Relaxed structures: InGa2N3

In InGa2N3, a fraction x of the Ga atoms was replaced by Al. Every composition used one cell of 12 atoms with 4 of these sites, and the atoms and the lattice relaxed.

InGa2N3 (Pmn21), relaxed in HSE06 (VASP):
{"group": "Pmn2_1", "cell": {"a": 3.284, "b": 9.976, "c": 4.629}, "sites": [["Ga", "2a", 0, 0.0773, 0.9952], ["Ga", "2a", 0, 0.7643, 0.9986], ["In", "2a", 0, 0.4073, 0.9981], ["N", "2a", 0, 0.2307, 0.7339], ["N", "2a", 0, 0.5977, 0.7863], ["N", "2a", 0, 0.9198, 0.7379]]}

InGa2N3 (Pmn21), relaxed in PBEsol (VASP):
{"group": "Pmn2_1", "cell": {"a": 3.281, "b": 9.977, "c": 4.626}, "sites": [["Ga", "2a", 0, 0.0771, 0.9959], ["Ga", "2a", 0, 0.7646, 0.9987], ["In", "2a", 0, 0.4073, 0.9969], ["N", "2a", 0, 0.23, 0.7335], ["N", "2a", 0, 0.5981, 0.787], ["N", "2a", 0, 0.9199, 0.7379]]}

In2AlGa3N6 (Pm), relaxed in HSE06 (VASP):
{"group": "Pm", "cell": {"a": 4.602, "b": 3.266, "c": 9.929, "beta": 90.04}, "sites": [["Al", "1a", 0.9984, 0, 0.2361], ["Ga", "1a", 0.9958, 0, 0.9244], ["Ga", "1b", 0.4954, 0.5, 0.0795], ["Ga", "1b", 0.499, 0.5, 0.7643], ["In", "1a", 0.997, 0, 0.5912], ["In", "1b", 0.4978, 0.5, 0.4047], ["N", "1a", 0.7357, 0, 0.7697], ["N", "1a", 0.7421, 0, 0.085], ["N", "1a", 0.7906, 0, 0.3979], ["N", "1b", 0.2202, 0.5, 0.2302], ["N", "1b", 0.2398, 0.5, 0.9206], ["N", "1b", 0.2884, 0.5, 0.5964]]}

In2AlGa3N6 (Pm), relaxed in PBEsol (VASP):
{"group": "Pm", "cell": {"a": 4.602, "b": 3.266, "c": 9.937, "beta": 90.06}, "sites": [["Al", "1a", 0.9994, 0, 0.2357], ["Ga", "1a", 0.9961, 0, 0.9245], ["Ga", "1b", 0.4962, 0.5, 0.0792], ["Ga", "1b", 0.4988, 0.5, 0.7646], ["In", "1a", 0.9955, 0, 0.5914], ["In", "1b", 0.4968, 0.5, 0.4049], ["N", "1a", 0.735, 0, 0.7703], ["N", "1a", 0.7421, 0, 0.0846], ["N", "1a", 0.7912, 0, 0.3978], ["N", "1b", 0.2207, 0.5, 0.2295], ["N", "1b", 0.2395, 0.5, 0.9207], ["N", "1b", 0.2887, 0.5, 0.5969]]}

In2AlGa3N6 (Pm), relaxed in r2SCAN (VASP):
{"group": "Pm", "cell": {"a": 4.609, "b": 3.271, "c": 9.958, "beta": 90.05}, "sites": [["Al", "1a", 0.9991, 0, 0.2357], ["Ga", "1a", 0.9953, 0, 0.9247], ["Ga", "1b", 0.4955, 0.5, 0.0794], ["Ga", "1b", 0.4986, 0.5, 0.7647], ["In", "1a", 0.996, 0, 0.5913], ["In", "1b", 0.4975, 0.5, 0.4045], ["N", "1a", 0.7352, 0, 0.7703], ["N", "1a", 0.7426, 0, 0.0853], ["N", "1a", 0.7922, 0, 0.3972], ["N", "1b", 0.2192, 0.5, 0.2296], ["N", "1b", 0.2394, 0.5, 0.9208], ["N", "1b", 0.2893, 0.5, 0.5967]]}

InAlGaN3 (Pmn21), relaxed in PBEsol (VASP):
{"group": "Pmn2_1", "cell": {"a": 3.251, "b": 9.894, "c": 4.578}, "sites": [["Al", "2a", 0, 0.7643, 0.9997], ["Ga", "2a", 0, 0.0776, 0.9963], ["In", "2a", 0, 0.4062, 0.9954], ["N", "2a", 0, 0.2291, 0.722], ["N", "2a", 0, 0.601, 0.793], ["N", "2a", 0, 0.9161, 0.7436]]}

InAlGaN3 (Pmn21), relaxed in r2SCAN (VASP):
{"group": "Pmn2_1", "cell": {"a": 3.252, "b": 9.907, "c": 4.583}, "sites": [["Al", "2a", 0, 0.7643, 0.9994], ["Ga", "2a", 0, 0.0777, 0.9955], ["In", "2a", 0, 0.4061, 0.996], ["N", "2a", 0, 0.2293, 0.7207], ["N", "2a", 0, 0.6015, 0.7942], ["N", "2a", 0, 0.9155, 0.7442]]}

In2Al3GaN6 (Pm), relaxed in HSE06 (VASP):
{"group": "Pm", "cell": {"a": 4.542, "b": 3.231, "c": 9.855, "beta": 90.02}, "sites": [["Al", "1a", 0.0002, 0, 0.2346], ["Al", "1a", 0.0059, 0, 0.922], ["Al", "1b", 0.5023, 0.5, 0.7665], ["Ga", "1b", 0.5037, 0.5, 0.0754], ["In", "1a", 0.0048, 0, 0.5955], ["In", "1b", 0.5039, 0.5, 0.4062], ["N", "1a", 0.2043, 0, 0.3991], ["N", "1a", 0.2505, 0, 0.0798], ["N", "1a", 0.2743, 0, 0.775], ["N", "1b", 0.7047, 0.5, 0.6017], ["N", "1b", 0.7698, 0.5, 0.9157], ["N", "1b", 0.7755, 0.5, 0.2287]]}

In2Al3GaN6 (Pm), relaxed in PBEsol (VASP):
{"group": "Pm", "cell": {"a": 4.548, "b": 3.235, "c": 9.873, "beta": 90.03}, "sites": [["Al", "1a", 0.0048, 0, 0.9221], ["Al", "1a", 0.9999, 0, 0.2345], ["Al", "1b", 0.5016, 0.5, 0.7666], ["Ga", "1b", 0.503, 0.5, 0.0753], ["In", "1a", 0.0061, 0, 0.5953], ["In", "1b", 0.5052, 0.5, 0.4062], ["N", "1a", 0.2045, 0, 0.399], ["N", "1a", 0.2508, 0, 0.0798], ["N", "1a", 0.2743, 0, 0.7753], ["N", "1b", 0.7049, 0.5, 0.6018], ["N", "1b", 0.7693, 0.5, 0.916], ["N", "1b", 0.7756, 0.5, 0.2281]]}

In2Al3GaN6 (Pm), relaxed in r2SCAN (VASP):
{"group": "Pm", "cell": {"a": 4.548, "b": 3.234, "c": 9.883, "beta": 90.03}, "sites": [["Al", "1a", 0.0055, 0, 0.922], ["Al", "1a", 0.9999, 0, 0.2342], ["Al", "1b", 0.5021, 0.5, 0.767], ["Ga", "1b", 0.5032, 0.5, 0.0752], ["In", "1a", 0.0063, 0, 0.5955], ["In", "1b", 0.5052, 0.5, 0.4062], ["N", "1a", 0.2032, 0, 0.3983], ["N", "1a", 0.2491, 0, 0.0797], ["N", "1a", 0.275, 0, 0.7759], ["N", "1b", 0.7037, 0.5, 0.6025], ["N", "1b", 0.7703, 0.5, 0.9155], ["N", "1b", 0.7766, 0.5, 0.228]]}

InAl2N3 (Pmn21), relaxed in HSE06 (VASP):
{"group": "Pmn2_1", "cell": {"a": 3.213, "b": 9.831, "c": 4.512}, "sites": [["Al", "2a", 0, 0.0756, 0.9945], ["Al", "2a", 0, 0.7678, 0.9985], ["In", "2a", 0, 0.4045, 0.9945], ["N", "2a", 0, 0.224, 0.7284], ["N", "2a", 0, 0.6018, 0.7981], ["N", "2a", 0, 0.9203, 0.736]]}

InAl2N3 (Pmn21), relaxed in PBEsol (VASP):
{"group": "Pmn2_1", "cell": {"a": 3.218, "b": 9.849, "c": 4.523}, "sites": [["Al", "2a", 0, 0.0756, 0.9957], ["Al", "2a", 0, 0.7677, 0.9989], ["In", "2a", 0, 0.4047, 0.9931], ["N", "2a", 0, 0.2238, 0.7282], ["N", "2a", 0, 0.6019, 0.7975], ["N", "2a", 0, 0.9204, 0.7365]]}

InAl2N3 (Pmn21), relaxed in r2SCAN (VASP):
{"group": "Pmn2_1", "cell": {"a": 3.215, "b": 9.862, "c": 4.515}, "sites": [["Al", "2a", 0, 0.0755, 0.9949], ["Al", "2a", 0, 0.7684, 0.9987], ["In", "2a", 0, 0.4045, 0.9929], ["N", "2a", 0, 0.2231, 0.7279], ["N", "2a", 0, 0.6027, 0.7993], ["N", "2a", 0, 0.9205, 0.7363]]}
